Relaxed structures: CuCdVO4

In CuCdVO4, a fraction x of the Cd atoms was replaced by Zn. Every composition used one cell of 14 atoms with 2 of these sites, and the atoms and the lattice relaxed.

CuCdVO4 (Cmcm), relaxed in r2SCAN (our DFT code):
{"group": "Cmcm", "cell": {"a": 5.983, "b": 8.992, "c": 6.492}, "sites": [["Cd", "4a", 0, 0, 0], ["Cu", "4c", 0, 0.3077, 0.75], ["O", "8f", 0, 0.2586, 0.0324], ["O", "8g", 0.2334, 0.4827, 0.25], ["V", "4c", 0, 0.3657, 0.25]]}

CuCdVO4 (Cmcm), relaxed in PBEsol (our DFT code):
{"group": "Cmcm", "cell": {"a": 5.977, "b": 8.914, "c": 6.464}, "sites": [["Cd", "4a", 0, 0, 0], ["Cu", "4c", 0, 0.3127, 0.75], ["O", "8f", 0, 0.2595, 0.0308], ["O", "8g", 0.2348, 0.485, 0.25], ["V", "4c", 0, 0.367, 0.25]]}

CuCdVO4 (Cmcm), relaxed in r2SCAN-L (VASP):
{"group": "Cmcm", "cell": {"a": 6.006, "b": 9.074, "c": 6.532}, "sites": [["Cd", "4a", 0, 0, 0], ["Cu", "4c", 0, 0.3031, 0.75], ["O", "8f", 0, 0.2586, 0.0322], ["O", "8g", 0.233, 0.4825, 0.25], ["V", "4c", 0, 0.3657, 0.25]]}

CuCdVO4 (Cmcm), relaxed in r2SCAN+D3(BJ) (our DFT code):
{"group": "Cmcm", "cell": {"a": 5.954, "b": 8.931, "c": 6.484}, "sites": [["Cd", "4a", 0, 0, 0], ["Cu", "4c", 0, 0.3086, 0.75], ["O", "8f", 0, 0.2584, 0.0321], ["O", "8g", 0.2336, 0.4841, 0.25], ["V", "4c", 0, 0.366, 0.25]]}

CuCdVO4 (Cmcm), relaxed in LDA (CP2K):
{"group": "Cmcm", "cell": {"a": 5.952, "b": 8.787, "c": 6.431}, "sites": [["Cd", "4a", 0, 0, 0], ["Cu", "4c", 0, 0.3314, 0.75], ["O", "8f", 0, 0.2592, 0.0288], ["O", "8g", 0.2364, 0.4849, 0.25], ["V", "4c", 0, 0.3654, 0.25]]}

Cu2ZnCdV2O8 (C2/m), relaxed in PBEsol (our DFT code):
{"group": "C2/m", "cell": {"a": 8.726, "b": 5.822, "c": 6.351, "beta": 90.37}, "sites": [["Cd", "2a", 0, 0, 0], ["Cu", "4i", 0.168, 0.5, 0.738], ["O", "4i", 0.2344, 0.5, 0.0255], ["O", "4i", 0.2382, 0, 0.5325], ["O", "8j", 0.0189, 0.2545, 0.2677], ["V", "4i", 0.1382, 0.5, 0.2574], ["Zn", "2c", 0, 0, 0.5]]}

Cu2ZnCdV2O8 (C2/m), relaxed in r2SCAN-L (VASP):
{"group": "C2/m", "cell": {"a": 8.845, "b": 5.823, "c": 6.45, "beta": 90.41}, "sites": [["Cd", "2a", 0, 0, 0], ["Cu", "4i", 0.1844, 0.5, 0.741], ["O", "4i", 0.2339, 0.5, 0.0291], ["O", "4i", 0.2384, 0, 0.5346], ["O", "8j", 0.019, 0.2557, 0.269], ["V", "4i", 0.1376, 0.5, 0.2585], ["Zn", "2c", 0, 0, 0.5]]}

Cu2ZnCdV2O8 (C2/m), relaxed in r2SCAN+D3(BJ) (our DFT code):
{"group": "C2/m", "cell": {"a": 8.738, "b": 5.778, "c": 6.395, "beta": 90.4}, "sites": [["Cd", "2a", 0, 0, 0], ["Cu", "4i", 0.1809, 0.5, 0.7406], ["O", "4i", 0.2348, 0.5, 0.0287], ["O", "4i", 0.2378, 0, 0.5342], ["O", "8j", 0.0186, 0.2557, 0.2685], ["V", "4i", 0.1382, 0.5, 0.2583], ["Zn", "2c", 0, 0, 0.5]]}

Cu2ZnCdV2O8 (C2/m), relaxed in LDA (CP2K):
{"group": "C2/m", "cell": {"a": 8.643, "b": 5.778, "c": 6.302, "beta": 90.26}, "sites": [["Cd", "2a", 0, 0, 0], ["Cu", "4i", 0.1596, 0.5, 0.7355], ["O", "4i", 0.2345, 0.5, 0.0227], ["O", "4i", 0.2365, 0, 0.5318], ["O", "8j", 0.0192, 0.2537, 0.2688], ["V", "4i", 0.1398, 0.5, 0.2572], ["Zn", "2c", 0, 0, 0.5]]}

CuZnVO4 (Cmcm), relaxed in PBEsol (our DFT code):
{"group": "Cmcm", "cell": {"a": 5.717, "b": 8.637, "c": 6.152}, "sites": [["Cu", "4c", 0, 0.3474, 0.75], ["O", "8f", 0, 0.2408, 0.0255], ["O", "8g", 0.2477, 0.0228, 0.75], ["V", "4c", 0, 0.3554, 0.25], ["Zn", "4a", 0, 0, 0]]}

CuZnVO4 (Cmcm), relaxed in r2SCAN+D3(BJ) (our DFT code):
{"group": "Cmcm", "cell": {"a": 5.686, "b": 8.62, "c": 6.195}, "sites": [["Cu", "4c", 0, 0.3397, 0.75], ["O", "8f", 0, 0.2398, 0.0281], ["O", "8g", 0.2484, 0.0229, 0.75], ["V", "4c", 0, 0.3551, 0.25], ["Zn", "4a", 0, 0, 0]]}
